ScAl5N6 (R32)

This crystal was modelled from GaAl5N6 (R32; itself made from AlN by substitution) by replacing Ga by Sc.

Method
Structure relaxed by PBE in the program VASP. Also run on that structure: mBJ (VASP). Relaxed separately: the machine-learned potential MACE-MPA-0+D3(BJ).

Computing times, on virtual CPUs of a shared server
Method | k-points | One run
PBE (VASP) | 6×6×6 | 85 s on 1 CPU
mBJ (VASP) | 6×6×6 | 4.6 min on 1 CPU
MACE-MPA-0+D3(BJ) | n/a | under 1 s on 1 CPU
One run is the wall time to compute the 12-atom cell from scratch, at fixed geometry with those k-points, plus any analysis of its bands, orbitals and charges, which differs between methods.

Structure
The crystal is trigonal, R32 (No. 155, hexagonal axes), with a = 5.863 Å, c = 12.759 Å. Its sites are N 3a (0, 0, 0), 9e (0, 0.3556, 1/2), 6c (0, 0, 0.3300); Al 6c (0, 0, 0.1682), 9d (0, 0.3281, 0); Sc 3b (0, 0, 1/2). Sc has 5 N at 2.08 to 2.17 Å; Al has 5 N at 1.89 to 2.15 Å.

Stability
At 0 K, MACE-MPA-0+D3(BJ) finds no imaginary vibration at the zone centre.

Properties
Band gap (eV): PBE gives 2.76, mBJ gives 3.81
Formation energy (eV/atom): PBE gives −1.342, MACE-MPA-0+D3(BJ) gives −1.494
Volume per atom (Å³): PBE gives 10.55, MACE-MPA-0+D3(BJ) gives 10.22
Bulk modulus (GPa): MACE-MPA-0+D3(BJ) gives 212
Harmonic-mean hole mass (m_e): PBE gives 0.50

In PBE the gap is nearly direct; the valence edge is mainly N p; the conduction edge is mainly Sc d.